Relaxed structures: Rb2Hf2O5

One point defect at a time was put into Rb2Hf2O5: Rb vacancy (20-fold site); Hf vacancy. The perfect cell has 36 atoms. Its lattice was held, and the atoms relaxed.

A neutral Rb vacancy (20-fold site) in Rb2Hf2O5 (P4/mmm), 36-atom cell, spin-polarized, relaxed in PBEsol (VASP):
{"group": "I4/mmm", "cell": {"a": 8.043, "c": 17.93}, "sites": [["Hf", "16m", 0.2458, 0.2458, 0.1094], ["O", "8h", 0.2444, 0.2444, 0], ["O", "16n", 0, 0.2505, 0.3708], ["O", "16n", 0, 0.2521, 0.1381], ["Rb", "2b", 0, 0, 0.5], ["Rb", "4c", 0, 0.5, 0], ["Rb", "4d", 0, 0.5, 0.25], ["Rb", "4e", 0, 0, 0.2531]]}

A neutral Hf vacancy in Rb2Hf2O5 (P4/mmm), 36-atom cell, spin-polarized, relaxed in PBEsol (VASP):
{"group": "I4mm", "cell": {"a": 8.043, "c": 17.93}, "sites": [["Hf", "2a", 0, 0, 0.1034], ["Hf", "2a", 0, 0, 0.6274], ["Hf", "2a", 0, 0, 0.887], ["Hf", "4b", 0, 0.5, 0.1109], ["Hf", "4b", 0, 0.5, 0.3888], ["O", "2a", 0, 0, 0.5252], ["O", "2a", 0, 0, 0.9951], ["O", "4b", 0, 0.5, 0.0006], ["O", "8d", 0, 0.2474, 0.1286], ["O", "8d", 0, 0.2489, 0.8646], ["O", "8d", 0, 0.2588, 0.6452], ["O", "8d", 0, 0.2653, 0.363], ["Rb", "8c", 0.2269, 0.2269, 0.4889], ["Rb", "8c", 0.2358, 0.2358, 0.2526]]}
